Relaxed structures: HfZrSe4

Sheets with different numbers of (100) layers were taken from layered HfZrSe4, stacked as in the bulk. Indices refer to the conventional cell of the ordered crystal (C2/m). On the hexagonal axes of the simpler crystal in which Zr and Hf aren't told apart, (100) is of the type {0001}. Each sheet stands free in vacuum, and its atoms and in-plane lattice relaxed.

HfZrSe4 (C2/m), relaxed in PBE+D3(BJ) (GPAW):
{"group": "C2/m", "cell": {"a": 25.041, "b": 3.73, "c": 6.446, "beta": 104.87}, "sites": [["Hf", "4i", 0.125, 0.5, 0.625], ["Se", "4i", 0.0591, 0.5, 0.2276], ["Se", "4i", 0.0593, 0, 0.7243], ["Se", "4i", 0.1907, 0, 0.5259], ["Se", "4i", 0.1909, 0.5, 0.0224], ["Zr", "4i", 0.125, 0, 0.125]]}
